Crystal record: NbWRu2Ni4Si10 (C2)

This crystal was built from WRuNi2Si5 (Imm2; itself made from NiSi2 by substitution) by replacing 50% of the W by V in an ordered pattern, then replacing V by Nb.

How was it computed?
Structure relaxed by r2SCAN in the program VASP. Relaxed separately: PBEsol (Quantum ESPRESSO) and the machine-learned potential MACE-MPA-0.

Computing times, on virtual CPUs of a shared Intel Xeon server
Method | k-points | One run
r2SCAN (VASP) | 5×5×5 | not given
r2SCAN (GPAW) | 5×5×5 | 14 min on 8 CPUs
PBEsol (Quantum ESPRESSO) | 5×5×5 | not given
OFR2 (VASP) | 5×5×5 | not given
MACE-MPA-0 | n/a | under 1 s on 1 CPU
One run is the wall time to compute the 18-atom cell from scratch, at fixed geometry with those k-points, plus any analysis of its bands, orbitals and charges, which differs between methods.

The properties listed below are for a state with no moment on Ni. The density of states is a broadened average over interpolated bands, and can be 20% or more from the value at the Fermi level itself.

What does the calculation predict?
Method | Formation energy (eV/atom) | Volume per atom (Å³) | Bulk modulus (GPa) | Density of states within 0.4 eV of E_F (states/eV per atom)
r2SCAN | −0.315 | 14.30 | n/a | 0.25
PBEsol | −0.367 | 14.21 | n/a | 0.29
MACE-MPA-0 | −0.287 | 14.53 | 166 | n/a

It has no band gap in r2SCAN.

What is known of its stability?
At 0 K, MACE-MPA-0 finds no imaginary vibration in a supercell of 72 atoms.

Where are the atoms?
Monoclinic, C2 (No. 5), with a = 5.573 Å, b = 16.581 Å, c = 5.571 Å, β = 91.0°
Si 2a (0, 0.8262, 0), 2b (0, 0.3266, 1/2), 2a (0, 0.0096, 0), 2b (0, 0.5094, 1/2), 2a (0, 0.5049, 0), 2b (0, 0.0061, 1/2), 2a (0, 0.6632, 0), 2b (0, 0.1634, 1/2), 2a (0, 0.1643, 0), 2b (0, 0.6658, 1/2)
Ni 4c (1/4, 0.2417, 0.250), 4c (0.249, 0.5882, 0.250)
Ru 4c (0.246, 0.9192, 0.254)
Nb 2a (0, 0.3320, 0)
W 2b (0, 0.8306, 1/2)